Relaxed structures from a DFT study of W on Li's site in LiNbO3 (R3c)

They can include metastable forms and reference structures, such as a clean host or a free molecule. Learned potentials proposed many of the starting structures, and made any amorphous part.

A periodic cell (Li15Nb16O48W, atomic moments summing to 0.9 μB), relaxed in r2SCAN:
80
Lattice="-5.1376 -8.8986 0 -10.2753 0 0 -5.1376 -2.9662 -9.2559" pbc="T T T"
Li -12.865 -7.453 -9.228
Li -17.935 -7.386 -9.232
W -15.261 -3.148 -8.974
Nb -15.372 -5.772 -8.699
Nb -17.958 -10.401 -8.581
Nb -12.884 -10.359 -8.59
Nb -10.274 -5.921 -8.555
O -6.684 -2.942 -7.752
O -14.485 -10.559 -7.653
O -12.142 -8.89 -7.674
O -17.276 -8.817 -7.687
O -14.343 -7.26 -7.665
O -9.252 -7.272 -7.695
O -6.741 -6.074 -7.72
O -9.593 -4.373 -7.683
O -11.846 -2.841 -7.661
O -9.424 -10.517 -7.614
O -11.904 -6.122 -7.631
O -14.448 -4.372 -7.529
Li -15.415 -8.838 -6.992
Li -10.285 -8.837 -6.914
Li -7.698 -4.504 -6.946
Li -12.69 -4.48 -6.83
Nb -12.954 -7.403 -6.286
Nb -7.66 -7.42 -6.303
Nb -10.259 -2.967 -6.218
Nb -5.088 -2.958 -6.142
O -16.099 -10.335 -5.364
O -13.836 -8.808 -5.352
O -8.694 -8.733 -5.392
O -16.272 -7.593 -5.368
O -11.18 -7.606 -5.379
O -8.342 -5.851 -5.404
O -10.993 -10.327 -5.322
O -13.507 -5.87 -5.306
O -11.255 -4.334 -5.335
O -6.102 -4.349 -5.324
O -8.589 -3.139 -5.349
O -13.703 -3.095 -5.239
Li -7.712 -10.3 -4.664
Li -10.235 -5.956 -4.672
Li -15.399 -5.95 -4.628
Li -7.712 -1.492 -4.594
Nb -10.359 -8.826 -3.99
Nb -15.422 -8.882 -3.943
Nb -12.818 -4.461 -3.885
Nb -7.69 -4.498 -3.937
O -6.841 -9.069 -3.113
O -9.602 -7.355 -3.053
O -9.384 -4.675 -3.097
O -4.161 -1.34 -3.082
O -11.958 -9.111 -3.023
O -14.718 -7.371 -3.047
O -11.851 -5.837 -2.999
O -6.711 -5.844 -3.003
O -4.236 -4.647 -3.003
O -12.123 -2.939 -2.994
O -7.037 -2.926 -3.049
O -9.31 -1.372 -3.026
Li -7.757 -7.443 -2.382
Li -10.259 -3.028 -2.394
Li -12.844 -7.448 -2.336
Li -5.179 -2.943 -2.345
Nb -2.702 -1.474 -1.716
Nb -10.267 -5.923 -1.604
Nb -5.108 -5.921 -1.604
Nb -7.782 -1.571 -1.629
O -8.708 -3.074 -0.854
O -13.508 -8.771 -0.796
O -8.403 -8.831 -0.765
O -8.521 -6.158 -0.755
O -3.601 -2.854 -0.77
O -11.209 -1.514 -0.833
O -5.956 -7.449 -0.676
O -11.205 -7.292 -0.691
O -13.721 -6.099 -0.728
O -10.951 -4.408 -0.746
O -5.848 -4.444 -0.694
O -6.108 -1.687 -0.704
Li -5.162 -0.04 -0.024

A periodic cell (Li15Nb16O48W, charge +2, atomic moments summing to 0.9 μB), relaxed in r2SCAN:
80
Lattice="-5.1376 -8.8986 0 -10.2753 0 0 -5.1376 -2.9662 -9.2559" pbc="T T T"
Li -15.447 -11.804 -9.232
Li -12.875 -7.459 -9.219
Li -17.928 -7.402 -9.228
Nb -18.028 -10.375 -8.531
Nb -12.821 -10.4 -8.519
Nb -15.405 -5.89 -8.514
Nb -10.25 -5.912 -8.524
O -17.32 -8.838 -7.655
O -12.146 -8.843 -7.687
O -14.408 -7.288 -7.654
O -6.817 -6.106 -7.679
O -11.868 -2.833 -7.682
O -14.516 -10.551 -7.65
O -9.377 -10.519 -7.6
O -9.298 -7.287 -7.62
O -11.939 -6.096 -7.634
O -14.702 -4.421 -7.58
O -9.585 -4.382 -7.622
O -6.763 -2.846 -7.589
Li -15.418 -8.885 -7.18
Li -10.302 -8.902 -6.92
Li -7.681 -4.466 -6.921
Li -12.836 -4.414 -6.946
Nb -12.817 -7.356 -6.267
Nb -10.257 -2.958 -6.258
Nb -5.137 -2.957 -6.26
Nb -7.746 -7.411 -6.249
O -16.161 -10.323 -5.363
O -11.148 -7.592 -5.351
O -8.397 -5.842 -5.354
O -11.28 -4.329 -5.354
O -10.923 -10.306 -5.334
O -13.751 -8.811 -5.339
O -8.658 -8.752 -5.299
O -16.302 -7.503 -5.342
O -13.533 -5.909 -5.304
O -6.161 -4.287 -5.326
O -13.755 -3.16 -5.319
O -8.648 -3.101 -5.294
Li -5.141 -5.822 -4.673
Li -7.628 -1.512 -4.657
Li -2.639 -1.506 -4.657
Li -10.269 -5.936 -4.591
Nb -15.382 -8.865 -4.214
Nb -12.767 -4.413 -3.952
Nb -10.328 -8.868 -3.929
Nb -7.728 -4.489 -3.937
O -11.975 -9.084 -3.025
O -9.618 -7.352 -3.032
O -11.853 -5.786 -3.02
O -6.716 -5.793 -3.01
O -9.381 -4.647 -3.026
O -4.255 -4.609 -3.043
O -12.167 -2.897 -3.011
O -7.03 -2.887 -3.027
O -4.151 -1.353 -3.015
O -6.799 -9.054 -2.942
O -14.705 -7.368 -2.907
O -9.382 -1.374 -2.898
Li -5.13 -2.931 -2.414
Li -12.774 -7.393 -2.323
Li -7.789 -7.333 -2.318
Li -10.3 -3.073 -2.269
W -15.47 -8.893 -1.706
Nb -10.283 -5.939 -1.573
Nb -5.069 -5.746 -1.648
Nb -7.631 -1.6 -1.62
Nb -2.683 -1.471 -1.616
O -13.68 -8.849 -0.791
O -6.059 -7.377 -0.783
O -8.41 -8.848 -0.681
O -11.32 -7.293 -0.731
O -8.591 -6.151 -0.725
O -13.762 -6.059 -0.673
O -10.93 -4.379 -0.714
O -5.869 -4.35 -0.691
O -8.664 -2.854 -0.676
O -3.581 -2.868 -0.686
O -11.114 -1.622 -0.747
O -6.013 -1.619 -0.672

A periodic cell (Li15Nb16O48W, charge +5), relaxed in HSE06:
80
Lattice="-5.1376 -8.8986 0 -10.2753 0 0 -5.1376 -2.9662 -9.2559" pbc="T T T"
W -5.131 -2.963 -9.152
Nb -17.81 -10.304 -8.561
Nb -12.984 -10.273 -8.555
Nb -15.436 -6.11 -8.556
Nb -10.273 -5.93 -8.51
O -9.383 -10.689 -7.777
O -14.832 -4.322 -7.775
O -6.6 -2.785 -7.771
O -12.208 -8.879 -7.656
O -9.246 -7.231 -7.655
O -11.919 -6.179 -7.66
O -6.761 -6.123 -7.66
O -9.664 -4.393 -7.655
O -11.858 -2.783 -7.66
O -14.498 -10.574 -7.621
O -17.313 -8.849 -7.62
O -14.424 -7.27 -7.618
Li -10.273 -8.883 -7.021
Li -12.826 -4.458 -7.046
Li -7.726 -4.453 -7.038
Li -15.407 -8.9 -6.807
Nb -12.844 -7.382 -6.191
Nb -7.73 -7.426 -6.194
Nb -10.255 -2.978 -6.192
Nb -5.135 -2.967 -6.078
O -16.025 -10.355 -5.344
O -10.946 -10.338 -5.318
O -13.851 -8.702 -5.348
O -8.735 -8.726 -5.344
O -16.369 -7.643 -5.339
O -11.202 -7.617 -5.297
O -13.47 -5.869 -5.336
O -8.349 -5.885 -5.301
O -11.273 -4.294 -5.303
O -6.11 -4.311 -5.303
O -8.625 -3.2 -5.336
O -13.755 -3.138 -5.309
Li -12.913 -10.38 -4.735
Li -17.942 -10.313 -4.729
Li -15.377 -5.992 -4.726
Li -10.273 -5.937 -4.726
Nb -15.407 -8.894 -3.906
Nb -10.358 -8.828 -3.933
Nb -7.724 -4.554 -3.937
Nb -12.736 -4.406 -3.936
O -11.916 -9.087 -2.971
O -6.779 -9.132 -3.043
O -14.788 -7.36 -3.037
O -9.654 -7.367 -3
O -6.721 -5.772 -2.966
O -11.831 -5.747 -2.993
O -9.336 -4.676 -2.992
O -4.181 -4.629 -3.015
O -7.048 -2.955 -3.022
O -12.183 -2.932 -2.97
O -9.254 -1.31 -3.04
O -4.172 -1.306 -3.016
Li -12.863 -7.4 -2.416
Li -7.705 -7.444 -2.423
Li -10.249 -2.948 -2.427
Li -5.131 -2.961 -2.33
Nb -10.272 -5.928 -1.664
Nb -4.992 -5.781 -1.738
Nb -7.652 -1.683 -1.74
Nb -2.765 -1.427 -1.735
O -13.748 -8.897 -0.685
O -8.326 -8.838 -0.72
O -5.97 -7.457 -0.678
O -11.298 -7.255 -0.72
O -13.769 -6.165 -0.711
O -8.622 -6.155 -0.712
O -10.909 -4.386 -0.714
O -5.744 -4.442 -0.712
O -8.734 -2.785 -0.717
O -3.566 -2.752 -0.72
O -6.114 -1.71 -0.712
O -11.11 -1.439 -0.675
Li -7.627 -4.42 -0.02
Li -2.631 -4.393 -0.037
Li -5.155 -0.078 -0.029

A periodic cell (Li15Nb16O48W, charge +4, net moment 1 μB), relaxed in HSE06:
80
Lattice="-5.1376 -8.8986 0 -10.2753 0 0 -5.1376 -2.9662 -9.2559" pbc="T T T"
W -10.256 -11.796 -9.147
Nb -17.813 -10.323 -8.575
Nb -15.462 -6.073 -8.583
Nb -12.981 -10.283 -8.537
Nb -10.27 -5.921 -8.512
O -9.354 -10.642 -7.762
O -14.844 -4.295 -7.799
O -6.658 -2.783 -7.756
O -12.219 -8.86 -7.657
O -9.244 -7.227 -7.657
O -11.909 -6.166 -7.656
O -6.772 -6.127 -7.66
O -9.656 -4.385 -7.657
O -11.845 -2.788 -7.66
O -14.514 -10.558 -7.617
O -17.32 -8.847 -7.64
O -14.426 -7.217 -7.624
Li -10.272 -8.86 -6.998
Li -12.839 -4.456 -7.028
Li -7.725 -4.452 -7.006
Li -15.414 -8.87 -6.819
Nb -12.834 -7.383 -6.191
Nb -7.726 -7.417 -6.197
Nb -10.259 -2.963 -6.196
Nb -5.144 -2.957 -6.106
O -13.851 -8.7 -5.352
O -8.728 -8.722 -5.35
O -16.034 -10.351 -5.335
O -10.939 -10.335 -5.314
O -16.36 -7.638 -5.348
O -11.2 -7.621 -5.309
O -13.474 -5.863 -5.341
O -8.334 -5.875 -5.31
O -11.275 -4.296 -5.319
O -6.114 -4.299 -5.314
O -8.631 -3.189 -5.34
O -13.767 -3.143 -5.33
Li -12.901 -10.373 -4.69
Li -17.957 -10.321 -4.669
Li -15.382 -5.987 -4.746
Li -10.258 -5.946 -4.71
Nb -15.404 -8.889 -3.904
Nb -10.319 -8.856 -3.909
Nb -7.714 -4.515 -3.918
Nb -12.734 -4.411 -3.947
O -11.897 -9.087 -2.982
O -6.77 -9.112 -3.041
O -14.787 -7.349 -3.04
O -9.645 -7.346 -3.012
O -6.721 -5.762 -2.966
O -11.837 -5.744 -2.997
O -9.34 -4.661 -3.003
O -4.19 -4.611 -3.02
O -12.188 -2.926 -3.006
O -7.062 -2.929 -3.035
O -9.252 -1.3 -3.042
O -4.125 -1.279 -3.009
Li -12.868 -7.42 -2.404
Li -7.706 -7.44 -2.41
Li -10.256 -2.93 -2.397
Li -5.114 -2.908 -2.332
Nb -10.26 -5.928 -1.661
Nb -4.992 -5.763 -1.742
Nb -7.665 -1.632 -1.685
Nb -2.664 -1.437 -1.657
O -13.635 -8.912 -0.703
O -8.33 -8.828 -0.721
O -5.993 -7.416 -0.658
O -11.273 -7.25 -0.725
O -13.763 -6.163 -0.73
O -8.622 -6.149 -0.71
O -10.912 -4.383 -0.723
O -5.746 -4.438 -0.701
O -8.709 -2.801 -0.717
O -3.556 -2.761 -0.718
O -6.083 -1.716 -0.715
O -11.139 -1.519 -0.706
Li -7.635 -4.421 -0.004
Li -2.632 -4.414 -0.009
Li -5.141 -0.077 -0.039

A periodic cell (Li15Nb16O48W, charge +3), relaxed in HSE06:
80
Lattice="-5.1376 -8.8986 0 -10.2753 0 0 -5.1376 -2.9662 -9.2559" pbc="T T T"
Li -7.741 -7.444 -9.245
W -10.108 -11.69 -9.036
Nb -18.007 -10.446 -8.63
Nb -15.46 -6.035 -8.618
Nb -12.955 -10.301 -8.532
Nb -10.278 -5.908 -8.527
O -14.788 -4.241 -7.793
O -17.41 -8.82 -7.676
O -12.226 -8.848 -7.657
O -9.278 -7.21 -7.655
O -11.908 -6.152 -7.659
O -6.754 -6.099 -7.676
O -9.663 -4.369 -7.679
O -11.907 -2.812 -7.675
O -6.635 -2.756 -7.708
O -14.51 -10.565 -7.63
O -14.42 -7.173 -7.64
O -9.441 -10.54 -7.549
Li -12.845 -4.466 -6.988
Li -7.729 -4.471 -6.984
Li -15.476 -8.879 -6.916
Li -10.311 -8.81 -6.926
Nb -7.701 -7.518 -6.278
Nb -12.84 -7.385 -6.195
Nb -10.285 -2.96 -6.224
Nb -5.173 -2.928 -6.046
O -16.057 -10.356 -5.354
O -13.856 -8.708 -5.371
O -16.351 -7.659 -5.373
O -8.663 -3.202 -5.363
O -8.746 -8.719 -5.329
O -11.21 -7.627 -5.312
O -13.475 -5.863 -5.336
O -8.316 -5.896 -5.346
O -11.292 -4.299 -5.33
O -6.125 -4.323 -5.328
O -13.786 -3.138 -5.289
O -10.984 -10.341 -5.216
Li -15.395 -6 -4.769
Li -12.931 -10.392 -4.681
Li -10.243 -5.963 -4.723
Li -7.692 -10.327 -4.631
Nb -7.753 -4.585 -3.971
Nb -15.402 -8.893 -3.924
Nb -10.291 -8.865 -3.874
Nb -12.726 -4.415 -3.936
O -14.787 -7.353 -3.066
O -7.06 -2.956 -3.076
O -9.245 -1.316 -3.086
O -11.89 -9.076 -2.97
O -6.762 -9.112 -3.048
O -9.641 -7.328 -2.999
O -6.723 -5.793 -2.974
O -11.844 -5.744 -2.984
O -9.343 -4.658 -3.031
O -4.194 -4.608 -3.022
O -12.176 -2.925 -2.998
O -4.098 -1.253 -2.981
Li -12.881 -7.437 -2.401
Li -7.705 -7.449 -2.39
Li -10.227 -2.948 -2.407
Li -5.075 -2.891 -2.337
Nb -5.022 -5.763 -1.766
Nb -7.631 -1.672 -1.743
Nb -10.264 -5.958 -1.616
Nb -2.572 -1.433 -1.601
O -13.564 -8.92 -0.808
O -13.774 -6.177 -0.771
O -6.047 -1.737 -0.754
O -8.315 -8.818 -0.711
O -11.232 -7.199 -0.67
O -8.593 -6.143 -0.704
O -5.747 -4.439 -0.709
O -10.897 -4.345 -0.735
O -8.691 -2.796 -0.735
O -3.507 -2.755 -0.709
O -11.085 -1.46 -0.693
O -5.959 -7.42 -0.634
Li -7.65 -4.423 0
Li -5.158 -0.055 -0.044

A periodic cell (Li15Nb16O48W, charge +2, net moment 1 μB), relaxed in HSE06:
80
Lattice="-5.1376 -8.8986 0 -10.2753 0 0 -5.1376 -2.9662 -9.2559" pbc="T T T"
W -20.336 -11.732 -9.032
Nb -18.049 -10.476 -8.638
Nb -15.454 -6.026 -8.604
Nb -12.917 -10.298 -8.548
Nb -10.278 -5.904 -8.53
O -17.417 -8.813 -7.657
O -9.286 -7.202 -7.651
O -11.911 -6.144 -7.66
O -6.753 -6.093 -7.671
O -9.657 -4.37 -7.681
O -14.755 -4.285 -7.738
O -11.896 -2.817 -7.675
O -6.632 -2.778 -7.737
O -14.48 -10.579 -7.641
O -12.228 -8.836 -7.646
O -14.42 -7.185 -7.641
O -9.457 -10.502 -7.515
Li -12.841 -4.462 -6.968
Li -7.726 -4.453 -6.985
Li -15.467 -8.9 -6.933
Li -10.309 -8.81 -6.939
Nb -7.683 -7.538 -6.292
Nb -12.837 -7.384 -6.197
Nb -10.304 -2.963 -6.232
Nb -5.154 -2.907 -6.072
O -16.058 -10.344 -5.366
O -13.851 -8.707 -5.368
O -16.343 -7.645 -5.361
O -8.324 -5.894 -5.353
O -8.666 -3.199 -5.37
O -8.74 -8.713 -5.316
O -11.21 -7.618 -5.313
O -13.477 -5.864 -5.335
O -11.298 -4.285 -5.33
O -6.126 -4.3 -5.341
O -13.789 -3.132 -5.263
O -10.987 -10.333 -5.221
Li -12.934 -10.402 -4.699
Li -15.397 -5.971 -4.735
Li -10.253 -5.95 -4.722
Li -7.689 -10.331 -4.628
Nb -7.765 -4.592 -4
Nb -15.399 -8.89 -3.924
Nb -10.283 -8.871 -3.876
Nb -12.769 -4.421 -3.907
O -14.783 -7.364 -3.054
O -7.053 -2.956 -3.087
O -9.247 -1.327 -3.098
O -11.893 -9.073 -2.979
O -6.763 -9.113 -3.048
O -9.635 -7.336 -2.999
O -6.722 -5.783 -2.992
O -11.837 -5.748 -2.986
O -9.34 -4.651 -3.033
O -4.186 -4.643 -3.012
O -12.178 -2.927 -2.993
O -4.105 -1.266 -2.99
Li -12.877 -7.424 -2.4
Li -7.702 -7.445 -2.388
Li -10.234 -2.953 -2.4
Li -5.07 -2.931 -2.346
Nb -7.616 -1.683 -1.762
Nb -5.082 -5.819 -1.693
Nb -10.27 -5.962 -1.613
Nb -2.565 -1.441 -1.594
O -13.567 -8.923 -0.853
O -13.772 -6.165 -0.762
O -6.045 -1.719 -0.755
O -8.316 -8.817 -0.726
O -11.235 -7.2 -0.676
O -8.593 -6.135 -0.708
O -10.896 -4.355 -0.726
O -5.758 -4.405 -0.718
O -8.688 -2.796 -0.739
O -3.514 -2.762 -0.704
O -11.095 -1.51 -0.719
O -5.981 -7.3 -0.616
Li -2.599 -4.49 -0.005
Li -7.66 -4.418 -0.003
Li -5.156 -0.032 -0.029

A periodic cell (Li15Nb16O48W, charge +1), relaxed in HSE06:
80
Lattice="-5.1376 -8.8986 0 -10.2753 0 0 -5.1376 -2.9662 -9.2559" pbc="T T T"
Li -17.988 -7.463 -9.254
W -10.302 -11.662 -8.959
Nb -18.119 -10.493 -8.667
Nb -12.669 -10.389 -8.64
Nb -15.42 -6.001 -8.572
Nb -10.295 -5.931 -8.552
O -14.725 -4.323 -7.761
O -14.448 -10.677 -7.661
O -12.157 -8.888 -7.681
O -17.468 -8.84 -7.669
O -14.417 -7.232 -7.655
O -9.304 -7.215 -7.656
O -11.932 -6.176 -7.694
O -6.748 -6.13 -7.666
O -9.675 -4.418 -7.685
O -11.939 -2.793 -7.695
O -9.536 -10.513 -7.534
O -6.686 -2.936 -7.521
Li -15.444 -8.958 -7.04
Li -12.818 -4.457 -6.977
Li -10.294 -8.814 -6.884
Li -7.763 -4.533 -6.949
Nb -7.687 -7.53 -6.293
Nb -10.206 -2.865 -6.341
Nb -12.835 -7.426 -6.231
Nb -5.199 -2.983 -6.041
O -16.053 -10.327 -5.395
O -13.833 -8.742 -5.386
O -16.343 -7.653 -5.38
O -13.451 -5.902 -5.371
O -8.319 -5.904 -5.358
O -11.29 -4.275 -5.375
O -8.745 -8.726 -5.319
O -11.198 -7.651 -5.336
O -13.77 -3.154 -5.317
O -8.665 -3.222 -5.346
O -10.974 -10.39 -5.184
O -6.094 -4.372 -5.239
Li -17.96 -10.348 -4.686
Li -15.354 -6.008 -4.724
Li -10.245 -5.934 -4.739
Li -7.776 -1.522 -4.653
Nb -7.77 -4.555 -3.958
Nb -12.665 -4.412 -4.006
Nb -15.406 -8.892 -3.945
Nb -10.288 -8.863 -3.877
O -6.764 -9.12 -3.067
O -14.765 -7.348 -3.127
O -4.176 -4.631 -3.086
O -7.117 -2.946 -3.053
O -9.277 -1.329 -3.099
O -11.908 -9.08 -2.999
O -9.646 -7.361 -2.977
O -11.844 -5.752 -3.028
O -6.74 -5.784 -2.979
O -9.368 -4.687 -3.027
O -12.157 -2.919 -3.003
O -4.117 -1.283 -2.986
Li -12.874 -7.413 -2.399
Li -7.687 -7.448 -2.397
Li -10.215 -2.99 -2.403
Li -5.142 -2.913 -2.381
Nb -5.03 -5.746 -1.796
Nb -7.69 -1.587 -1.695
Nb -10.27 -5.951 -1.565
Nb -2.587 -1.473 -1.633
O -13.637 -8.887 -0.856
O -8.298 -8.83 -0.757
O -5.979 -7.31 -0.832
O -13.786 -6.128 -0.775
O -5.759 -4.377 -0.771
O -8.726 -2.809 -0.755
O -11.301 -7.208 -0.681
O -8.664 -6.134 -0.672
O -10.91 -4.331 -0.725
O -3.524 -2.776 -0.719
O -6.089 -1.686 -0.747
O -11.158 -1.455 -0.617
Li -10.256 -8.866 -0.02
Li -7.674 -4.454 -0.041

A periodic cell (Li15Nb16O48W, net moment 1 μB), relaxed in HSE06:
80
Lattice="-5.1376 -8.8986 0 -10.2753 0 0 -5.1376 -2.9662 -9.2559" pbc="T T T"
W -10.285 -11.714 -8.916
Nb -18.15 -10.486 -8.652
Nb -12.643 -10.398 -8.644
Nb -15.419 -5.982 -8.568
Nb -10.291 -5.927 -8.554
O -14.451 -10.68 -7.651
O -12.166 -8.888 -7.666
O -17.447 -8.817 -7.652
O -14.417 -7.246 -7.667
O -9.303 -7.206 -7.65
O -11.931 -6.175 -7.694
O -6.746 -6.114 -7.665
O -14.684 -4.376 -7.691
O -9.679 -4.42 -7.68
O -11.938 -2.779 -7.681
O -9.508 -10.428 -7.493
O -6.719 -2.974 -7.532
Li -15.431 -8.952 -7.055
Li -12.797 -4.459 -6.956
Li -10.298 -8.788 -6.883
Li -7.776 -4.527 -6.935
Nb -7.669 -7.53 -6.294
Nb -10.23 -2.852 -6.341
Nb -12.846 -7.427 -6.237
Nb -5.174 -2.952 -6.103
O -16.065 -10.313 -5.382
O -13.839 -8.742 -5.382
O -16.333 -7.628 -5.36
O -13.456 -5.907 -5.369
O -8.319 -5.888 -5.366
O -11.3 -4.271 -5.376
O -8.734 -8.705 -5.304
O -11.204 -7.642 -5.341
O -8.681 -3.212 -5.337
O -13.77 -3.149 -5.29
O -10.975 -10.365 -5.204
O -6.094 -4.324 -5.238
Li -17.972 -10.347 -4.672
Li -15.355 -5.965 -4.704
Li -10.253 -5.923 -4.737
Li -7.771 -1.526 -4.663
Nb -7.761 -4.547 -3.979
Nb -12.691 -4.408 -3.993
Nb -15.41 -8.888 -3.938
Nb -10.297 -8.873 -3.887
O -6.768 -9.111 -3.06
O -14.753 -7.358 -3.107
O -4.169 -4.652 -3.079
O -7.112 -2.935 -3.051
O -9.28 -1.327 -3.092
O -11.919 -9.073 -2.992
O -9.651 -7.367 -2.991
O -6.73 -5.774 -2.995
O -11.836 -5.748 -3.03
O -9.351 -4.683 -3.022
O -12.159 -2.917 -2.997
O -4.123 -1.288 -3.001
Li -12.859 -7.391 -2.391
Li -7.692 -7.435 -2.387
Li -10.222 -2.992 -2.385
Li -5.137 -2.941 -2.404
Nb -5.054 -5.782 -1.755
Nb -7.679 -1.587 -1.694
Nb -10.269 -5.959 -1.569
Nb -2.592 -1.476 -1.624
O -13.643 -8.915 -0.818
O -8.317 -8.836 -0.755
O -5.998 -7.266 -0.827
O -13.761 -6.119 -0.772
O -5.766 -4.377 -0.766
O -8.726 -2.813 -0.755
O -11.301 -7.215 -0.69
O -8.653 -6.15 -0.682
O -10.907 -4.356 -0.719
O -3.54 -2.786 -0.72
O -6.088 -1.678 -0.74
O -11.17 -1.514 -0.663
Li -10.262 -8.849 -0.014
Li -12.834 -4.492 -0.011
Li -7.687 -4.462 -0.036

A periodic cell (Li15Nb16O48W, charge -1), relaxed in HSE06:
80
Lattice="-5.1376 -8.8986 0 -10.2753 0 0 -5.1376 -2.9662 -9.2559" pbc="T T T"
Li -12.903 -7.441 -9.254
W -5.122 -2.962 -8.869
Nb -18.156 -10.527 -8.644
Nb -12.6 -10.461 -8.649
Nb -10.266 -5.928 -8.556
Nb -15.436 -5.699 -8.637
O -12.17 -8.94 -7.675
O -17.415 -8.825 -7.651
O -14.337 -7.184 -7.661
O -9.262 -7.207 -7.667
O -11.879 -6.171 -7.674
O -6.714 -6.074 -7.678
O -9.665 -4.423 -7.668
O -11.915 -2.777 -7.665
O -14.446 -10.686 -7.648
O -9.524 -10.428 -7.514
O -14.53 -4.324 -7.509
O -6.731 -3.041 -7.515
Li -15.393 -8.892 -7.191
Li -10.315 -8.774 -6.911
Li -12.699 -4.47 -6.912
Li -7.783 -4.548 -6.914
Nb -7.628 -7.529 -6.324
Nb -12.968 -7.41 -6.314
Nb -10.204 -2.836 -6.327
Nb -5.126 -2.967 -6.099
O -16.07 -10.322 -5.366
O -13.847 -8.759 -5.376
O -11.205 -7.655 -5.373
O -16.312 -7.61 -5.36
O -8.303 -5.872 -5.373
O -11.297 -4.27 -5.369
O -8.707 -8.682 -5.331
O -13.439 -5.908 -5.329
O -8.67 -3.204 -5.323
O -10.966 -10.365 -5.217
O -6.072 -4.313 -5.203
O -13.757 -3.106 -5.206
Li -10.263 -5.936 -4.752
Li -7.709 -10.309 -4.673
Li -15.341 -5.946 -4.667
Li -7.745 -1.524 -4.678
Nb -10.353 -8.799 -3.979
Nb -7.747 -4.574 -3.981
Nb -12.687 -4.416 -3.978
Nb -15.402 -8.891 -3.934
O -6.782 -9.092 -3.092
O -14.738 -7.376 -3.087
O -9.28 -1.334 -3.086
O -11.927 -9.078 -2.997
O -9.657 -7.363 -3.021
O -6.721 -5.795 -2.984
O -11.82 -5.748 -3.012
O -9.331 -4.684 -3.013
O -4.162 -4.688 -3.046
O -12.15 -2.93 -2.981
O -7.094 -2.942 -3.045
O -4.127 -1.266 -3.044
Li -5.125 -2.962 -2.477
Li -12.831 -7.387 -2.361
Li -7.732 -7.43 -2.382
Li -10.229 -2.995 -2.362
Nb -5.054 -5.823 -1.716
Nb -7.656 -1.596 -1.717
Nb -2.679 -1.462 -1.705
Nb -10.268 -5.933 -1.529
O -13.623 -8.947 -0.791
O -8.344 -8.839 -0.755
O -5.952 -7.344 -0.796
O -8.724 -2.811 -0.766
O -3.558 -2.795 -0.752
O -11.207 -1.486 -0.782
O -11.3 -7.237 -0.691
O -8.625 -6.183 -0.69
O -13.752 -6.143 -0.748
O -10.88 -4.384 -0.701
O -5.773 -4.419 -0.742
O -6.077 -1.686 -0.74
Li -10.26 -8.825 -0.007
Li -12.775 -4.489 -0.01

A periodic cell (Li15Nb16O48W, charge +5), relaxed in DD-RSH-CAM:
80
Lattice="-5.1376 -8.8986 0 -10.2753 0 0 -5.1376 -2.9662 -9.2559" pbc="T T T"
W -5.132 -2.963 -9.154
Nb -17.813 -10.305 -8.561
Nb -12.982 -10.274 -8.556
Nb -15.436 -6.107 -8.556
Nb -10.273 -5.93 -8.51
O -9.377 -10.708 -7.786
O -14.852 -4.319 -7.784
O -6.588 -2.769 -7.78
O -12.231 -8.878 -7.658
O -9.237 -7.207 -7.65
O -11.902 -6.198 -7.656
O -6.749 -6.145 -7.662
O -9.688 -4.397 -7.651
O -11.845 -2.763 -7.663
O -14.475 -10.596 -7.611
O -17.343 -8.858 -7.611
O -14.415 -7.238 -7.608
Li -12.817 -4.457 -7.053
Li -10.279 -8.874 -7.029
Li -7.729 -4.463 -7.045
Li -15.407 -8.899 -6.804
Nb -12.847 -7.38 -6.192
Nb -7.73 -7.431 -6.194
Nb -10.251 -2.975 -6.194
Nb -5.136 -2.966 -6.089
O -16.005 -10.356 -5.344
O -10.925 -10.346 -5.311
O -13.859 -8.684 -5.348
O -8.74 -8.704 -5.338
O -16.38 -7.658 -5.339
O -11.213 -7.636 -5.296
O -13.448 -5.876 -5.331
O -8.328 -5.887 -5.3
O -11.283 -4.274 -5.302
O -6.116 -4.288 -5.299
O -13.774 -3.154 -5.303
O -8.643 -3.216 -5.331
Li -12.918 -10.381 -4.745
Li -17.941 -10.309 -4.739
Li -15.373 -5.994 -4.738
Li -10.273 -5.936 -4.736
Nb -15.408 -8.894 -3.912
Nb -10.369 -8.827 -3.933
Nb -7.719 -4.564 -3.937
Nb -12.73 -4.398 -3.936
O -11.909 -9.1 -2.972
O -6.765 -9.144 -3.042
O -14.806 -7.367 -3.037
O -9.68 -7.371 -2.995
O -6.714 -5.76 -2.967
O -11.821 -5.723 -2.99
O -9.321 -4.699 -2.99
O -4.169 -4.649 -3.008
O -7.072 -2.958 -3.014
O -12.197 -2.932 -2.97
O -9.251 -1.292 -3.04
O -4.162 -1.286 -3.008
Li -12.861 -7.398 -2.434
Li -7.706 -7.443 -2.441
Li -10.248 -2.95 -2.444
Li -5.132 -2.961 -2.334
Nb -10.272 -5.927 -1.662
Nb -4.981 -5.781 -1.737
Nb -7.658 -1.692 -1.738
Nb -2.77 -1.417 -1.734
O -13.757 -8.906 -0.666
O -8.315 -8.837 -0.723
O -5.958 -7.461 -0.658
O -11.31 -7.233 -0.715
O -13.774 -6.176 -0.716
O -8.635 -6.176 -0.706
O -10.884 -4.386 -0.708
O -5.721 -4.448 -0.708
O -8.74 -2.776 -0.722
O -3.569 -2.73 -0.715
O -6.13 -1.726 -0.707
O -11.112 -1.427 -0.655
Li -7.616 -4.422 -0.024
Li -2.634 -4.384 -0.039
Li -5.163 -0.085 -0.032
